Relaxed structures: SnGe2SiO8

In SnGe2SiO8, one Ge atom in 4 was replaced by Al, In or Sb. All runs used one cell of 24 atoms, in which the atoms and the lattice relaxed.

Al substituting for Ge in SnGe2SiO8 (C2), 1 in 4, spin-polarized, relaxed in PBEsol (VASP):
24
Lattice="-0.1105 7.1341 -0.0106 -7.1267 0.1114 0.0312 3.5865 -3.6337 7.3638" pbc="T T T"
Sn -3.655 5.846 0.007
Sn -7.096 2.404 0.073
O -1.59 3.351 0.407
O -5.177 7.013 0.417
O 0.186 1.304 1.727
O -3.381 4.989 1.742
Ge -5.886 0.034 1.968
Ge -2.384 3.564 1.954
O 0.186 5.628 2.281
O -3.415 2.214 2.371
O -1.307 3.746 3.322
O -4.873 0.292 3.38
Si -3.656 1.328 3.725
Si -0.091 4.788 3.66
O 1.224 3.897 4.02
O -2.348 0.459 4.104
O -0.391 -1.425 4.927
O -4.026 2.218 5.041
Al -1.279 -0.012 5.397
Ge 2.22 3.563 5.415
O -0.152 1.331 5.628
O -3.667 -2.143 5.705
O -2.002 -0.085 7
O 1.435 3.427 6.977
